Relaxed structures: Ca5Bi3O

In Ca5Bi3O, one Bi atom in 12 (9-fold site) was replaced by Ge, As or W. All runs used one cell of 36 atoms, in which the atoms and the lattice relaxed.

Ca5Bi3O (Fmmm), relaxed in PBEsol:
{"group": "Fmmm", "cell": {"a": 11.703, "b": 11.771, "c": 14.469}, "sites": [["Bi", "8f", 0.25, 0.25, 0.25], ["Bi", "8g", 0.1475, 0, 0], ["Bi", "8h", 0, 0.1493, 0.5], ["Ca", "8e", 0.25, 0.25, 0], ["Ca", "16m", 0, 0.1453, 0.1548], ["Ca", "16n", 0.1453, 0, 0.346], ["O", "8i", 0, 0, 0.2502]]}

Ca5Bi3O (Fmmm), relaxed in r2SCAN:
{"group": "Fmmm", "cell": {"a": 11.79, "b": 11.932, "c": 14.608}, "sites": [["Bi", "8f", 0.25, 0.25, 0.25], ["Bi", "8g", 0.1475, 0, 0], ["Bi", "8h", 0, 0.1514, 0.5], ["Ca", "8e", 0.25, 0.25, 0], ["Ca", "16m", 0, 0.1444, 0.155], ["Ca", "16n", 0.1444, 0, 0.3469], ["O", "8i", 0, 0, 0.2505]]}

Ge substituting for Bi (9-fold site) in Ca5Bi3O (Fmmm), 1 in 12, relaxed in PBEsol:
{"group": "Cmm2", "cell": {"a": 11.844, "b": 14.539, "c": 11.413}, "sites": [["Bi", "2a", 0, 0, 0.6074], ["Bi", "2a", 0, 0, 0.8934], ["Bi", "2b", 0, 0.5, 0.3796], ["Bi", "4c", 0.25, 0.25, 0.4993], ["Bi", "4c", 0.25, 0.25, 0.9991], ["Bi", "4d", 0.1468, 0, 0.2502], ["Bi", "4d", 0.1536, 0.5, 0.7507], ["Ca", "4d", 0.2434, 0.5, 0.004], ["Ca", "4d", 0.2493, 0.5, 0.4996], ["Ca", "4e", 0, 0.153, 0.1009], ["Ca", "4e", 0, 0.1554, 0.3969], ["Ca", "4e", 0, 0.349, 0.6056], ["Ca", "4e", 0, 0.3515, 0.9025], ["Ca", "8f", 0.1442, 0.3445, 0.2435], ["Ca", "8f", 0.145, 0.1583, 0.7516], ["Ge", "2b", 0, 0.5, 0.119], ["O", "4e", 0, 0.2489, 0.2476], ["O", "4e", 0, 0.2535, 0.7538]]}

Ge substituting for Bi (9-fold site) in Ca5Bi3O (Fmmm), 1 in 12, relaxed in r2SCAN:
{"group": "Cmm2", "cell": {"a": 12.031, "b": 14.671, "c": 11.477}, "sites": [["Bi", "2a", 0, 0, 0.6102], ["Bi", "2a", 0, 0, 0.8906], ["Bi", "2b", 0, 0.5, 0.3793], ["Bi", "4c", 0.25, 0.25, 0.4992], ["Bi", "4c", 0.25, 0.25, 0.9995], ["Bi", "4d", 0.1489, 0, 0.2501], ["Bi", "4d", 0.1559, 0.5, 0.7509], ["Ca", "4d", 0.2435, 0.5, 0.0038], ["Ca", "4d", 0.2491, 0.5, 0.4997], ["Ca", "4e", 0, 0.1524, 0.1016], ["Ca", "4e", 0, 0.1549, 0.3962], ["Ca", "4e", 0, 0.3509, 0.6067], ["Ca", "4e", 0, 0.3532, 0.9016], ["Ca", "8f", 0.1431, 0.3446, 0.2434], ["Ca", "8f", 0.1446, 0.1594, 0.7516], ["Ge", "2b", 0, 0.5, 0.1187], ["O", "4e", 0, 0.2487, 0.2476], ["O", "4e", 0, 0.2541, 0.7537]]}

Ge substituting for Bi (9-fold site) in Ca5Bi3O (Fmmm), 1 in 12, relaxed in HSE06:
{"group": "Cmm2", "cell": {"a": 12.104, "b": 14.697, "c": 11.449}, "sites": [["Bi", "2a", 0, 0, 0.6144], ["Bi", "2a", 0, 0, 0.8865], ["Bi", "2b", 0, 0.5, 0.3791], ["Bi", "4c", 0.25, 0.25, 0.4989], ["Bi", "4c", 0.25, 0.25, 0.9996], ["Bi", "4d", 0.1496, 0, 0.2503], ["Bi", "4d", 0.1569, 0.5, 0.751], ["Ca", "4d", 0.2434, 0.5, 0.0038], ["Ca", "4d", 0.2487, 0.5, 0.4998], ["Ca", "4e", 0, 0.1528, 0.1018], ["Ca", "4e", 0, 0.1555, 0.396], ["Ca", "4e", 0, 0.352, 0.6072], ["Ca", "4e", 0, 0.354, 0.9013], ["Ca", "8f", 0.1425, 0.3444, 0.2434], ["Ca", "8f", 0.1446, 0.161, 0.7516], ["Ge", "2b", 0, 0.5, 0.1185], ["O", "4e", 0, 0.2487, 0.2475], ["O", "4e", 0, 0.2545, 0.7536]]}

As substituting for Bi (9-fold site) in Ca5Bi3O (Fmmm), 1 in 12, relaxed in PBEsol:
{"group": "Cmm2", "cell": {"a": 11.627, "b": 14.387, "c": 11.731}, "sites": [["As", "2b", 0, 0.5, 0.0919], ["Bi", "2a", 0, 0, 0.6063], ["Bi", "2a", 0, 0, 0.8968], ["Bi", "2b", 0, 0.5, 0.4026], ["Bi", "4c", 0.25, 0.25, 0.0012], ["Bi", "4c", 0.25, 0.25, 0.4993], ["Bi", "4d", 0.1431, 0, 0.2509], ["Bi", "4d", 0.1513, 0.5, 0.7503], ["Ca", "4d", 0.2404, 0.5, 0.0026], ["Ca", "4d", 0.249, 0.5, 0.5004], ["Ca", "4e", 0, 0.1566, 0.1021], ["Ca", "4e", 0, 0.1605, 0.3946], ["Ca", "4e", 0, 0.3472, 0.6076], ["Ca", "4e", 0, 0.3516, 0.9003], ["Ca", "8f", 0.1423, 0.3529, 0.2432], ["Ca", "8f", 0.146, 0.1568, 0.7524], ["O", "4e", 0, 0.2527, 0.7547], ["O", "4e", 0, 0.2533, 0.2461]]}

As substituting for Bi (9-fold site) in Ca5Bi3O (Fmmm), 1 in 12, relaxed in r2SCAN:
{"group": "Cmm2", "cell": {"a": 11.717, "b": 14.528, "c": 11.885}, "sites": [["As", "2b", 0, 0.5, 0.0887], ["Bi", "2a", 0, 0, 0.6062], ["Bi", "2a", 0, 0, 0.8974], ["Bi", "2b", 0, 0.5, 0.4048], ["Bi", "4c", 0.25, 0.25, 0.0016], ["Bi", "4c", 0.25, 0.25, 0.4994], ["Bi", "4d", 0.1415, 0, 0.251], ["Bi", "4d", 0.1534, 0.5, 0.7505], ["Ca", "4d", 0.2401, 0.5, 0.002], ["Ca", "4d", 0.2488, 0.5, 0.501], ["Ca", "4e", 0, 0.1577, 0.1026], ["Ca", "4e", 0, 0.1618, 0.3943], ["Ca", "4e", 0, 0.3484, 0.6089], ["Ca", "4e", 0, 0.3525, 0.8988], ["Ca", "8f", 0.1413, 0.3541, 0.2429], ["Ca", "8f", 0.1453, 0.1567, 0.7525], ["O", "4e", 0, 0.253, 0.7545], ["O", "4e", 0, 0.254, 0.246]]}

As substituting for Bi (9-fold site) in Ca5Bi3O (Fmmm), 1 in 12, relaxed in HSE06:
{"group": "Cmm2", "cell": {"a": 11.719, "b": 14.561, "c": 11.91}, "sites": [["As", "2b", 0, 0.5, 0.0879], ["Bi", "2a", 0, 0, 0.6087], ["Bi", "2a", 0, 0, 0.8956], ["Bi", "2b", 0, 0.5, 0.4052], ["Bi", "4c", 0.25, 0.25, 0.0021], ["Bi", "4c", 0.25, 0.25, 0.4988], ["Bi", "4d", 0.1366, 0, 0.2512], ["Bi", "4d", 0.1559, 0.5, 0.7506], ["Ca", "4d", 0.2402, 0.5, 0.0013], ["Ca", "4d", 0.2489, 0.5, 0.5019], ["Ca", "4e", 0, 0.1599, 0.1018], ["Ca", "4e", 0, 0.1643, 0.3949], ["Ca", "4e", 0, 0.35, 0.61], ["Ca", "4e", 0, 0.354, 0.8976], ["Ca", "8f", 0.1411, 0.3544, 0.2429], ["Ca", "8f", 0.145, 0.1579, 0.7524], ["O", "4e", 0, 0.2539, 0.7544], ["O", "4e", 0, 0.2548, 0.2459]]}

W substituting for Bi (9-fold site) in Ca5Bi3O (Fmmm), 1 in 12, relaxed in PBEsol:
{"group": "Cmm2", "cell": {"a": 11.671, "b": 14.602, "c": 11.57}, "sites": [["Bi", "2a", 0, 0, 0.6063], ["Bi", "2a", 0, 0, 0.8935], ["Bi", "2b", 0, 0.5, 0.3856], ["Bi", "4c", 0.25, 0.25, 0.4989], ["Bi", "4c", 0.25, 0.25, 0.9977], ["Bi", "4d", 0.1508, 0, 0.2465], ["Bi", "4d", 0.1522, 0.5, 0.7494], ["Ca", "4d", 0.2398, 0.5, 0.0036], ["Ca", "4d", 0.2498, 0, 0.4973], ["Ca", "4e", 0, 0.1519, 0.0997], ["Ca", "4e", 0, 0.1541, 0.3947], ["Ca", "4e", 0, 0.3475, 0.6073], ["Ca", "4e", 0, 0.3514, 0.9026], ["Ca", "8f", 0.1451, 0.3414, 0.2404], ["Ca", "8f", 0.1455, 0.1575, 0.7518], ["O", "4e", 0, 0.2455, 0.2468], ["O", "4e", 0, 0.2535, 0.7544], ["W", "2b", 0, 0.5, 0.1477]]}

W substituting for Bi (9-fold site) in Ca5Bi3O (Fmmm), 1 in 12, relaxed in r2SCAN:
{"group": "Cmm2", "cell": {"a": 11.826, "b": 14.702, "c": 11.769}, "sites": [["Bi", "2a", 0, 0, 0.6032], ["Bi", "2a", 0, 0, 0.8946], ["Bi", "2b", 0, 0.5, 0.3902], ["Bi", "4c", 0.25, 0.25, 0.499], ["Bi", "4c", 0.25, 0.25, 0.9974], ["Bi", "4d", 0.1547, 0.5, 0.748], ["Bi", "4d", 0.1607, 0, 0.245], ["Ca", "4d", 0.2413, 0.5, 0.0008], ["Ca", "4d", 0.2487, 0, 0.4979], ["Ca", "4e", 0, 0.1482, 0.1013], ["Ca", "4e", 0, 0.1498, 0.3923], ["Ca", "4e", 0, 0.3478, 0.6087], ["Ca", "4e", 0, 0.3519, 0.8981], ["Ca", "8f", 0.1442, 0.1561, 0.7512], ["Ca", "8f", 0.1451, 0.3375, 0.2422], ["O", "4e", 0, 0.2424, 0.2468], ["O", "4e", 0, 0.2532, 0.7535], ["W", "2b", 0, 0.5, 0.161]]}
